Ba2CrSbO6 (Fm-3m)

Ba2CrSbO6 was derived from Sr2CrSbO6 (C2/m) by replacing Sr by Ba.

We optimised the atoms and lattice with plane-wave PBEsol, keeping the symmetry. For comparison we relaxed it with the hybrid HSE06, the machine-learned potential PET-OMat-S and r2SCAN.

Computing times, on virtual CPUs of a shared AMD EPYC server
Method | k-points | One run
PBEsol | 6×6×6 | 33 s on 1 CPU
r2SCAN | 6×6×6 | 30 s on 1 CPU
HSE06 | 3×3×3 | 61 s on 1 CPU
HISS | 3×3×3 | 76 s on 1 CPU
PET-OMat-S | n/a | under 1 s on 1 CPU
PBEsol+DMFT (w2dynamics) | 8×8×8 | not given
One run is the wall time to compute the 10-atom cell from scratch, at fixed geometry with those k-points, plus any analysis of its bands, orbitals and charges, which differs between methods. Semilocal runs correct the energies, forces and stresses of HSE06 and HISS for a coarse k-mesh, and a single run's time leaves them out. DMFT's k-points and times are for primitive cells, which can have fewer atoms, and one run covers its bands and all the iterations of its loop.

Spin-orbit coupling is left out of the properties listed below, though the crystal holds Sb. The HSE06 k-mesh is coarse, which can put its gap about 0.1 eV off. Bulk Ba2CrSbO6 was computed with parallel spins. At its relaxed geometry under PBEsol, the lower of two antiparallel starts ends within 15 meV per magnetic atom, so the true order is left open.

Cubic, Fm-3m (No. 225), with a = 8.019 Å
O 24e (0, 0, 0.251)
Cr 4a (0, 0, 0)
Ba 8c (1/4, 1/4, 1/4)
Sb 4b (0, 0, 1/2)

Cr has 6 O at 2.01 Å; Sb has 6 O at 2.00 Å.

Property | Method and value
Band gap (eV) | PBEsol gives 0.00, HSE06 gives 2.72, r2SCAN gives 1.02
Formation energy (eV/atom) | PBEsol gives −2.280, HSE06 gives −2.347, r2SCAN gives −2.517
Spin moment per atom (μB) | PBEsol gives 0.30, HSE06 gives 0.30, r2SCAN gives 0.30
Volume per atom (Å³) | PBEsol gives 12.89, HSE06 gives 12.99, PET-OMat-S gives 13.70, r2SCAN gives 13.10
Bulk modulus (GPa) | PBEsol gives 160, PET-OMat-S gives 139, r2SCAN gives 162
Harmonic-mean electron mass (m_e) | HSE06 gives 0.494, r2SCAN gives 0.521
Shear modulus (GPa) | PBEsol gives 104, PET-OMat-S gives 94, r2SCAN gives 111

It has no band gap in PBEsol. The hybrid HISS in a DFT program disagrees on the band gap, giving 4.08 eV. Dynamical mean-field theory (PBEsol+DMFT in w2dynamics; U = 5.7 eV and J = 0.7 eV on Cr d; a static U of 8 eV on O p and 2 eV on Sb p) describes the paramagnet at 600 K. Such results depend on U and J. The paramagnet is an insulator, but the Monte Carlo doesn't settle the size of its gap. It has unscreened d moments of up to 2.9 μB.

At 0 K, PBEsol finds no imaginary vibration at the zone centre.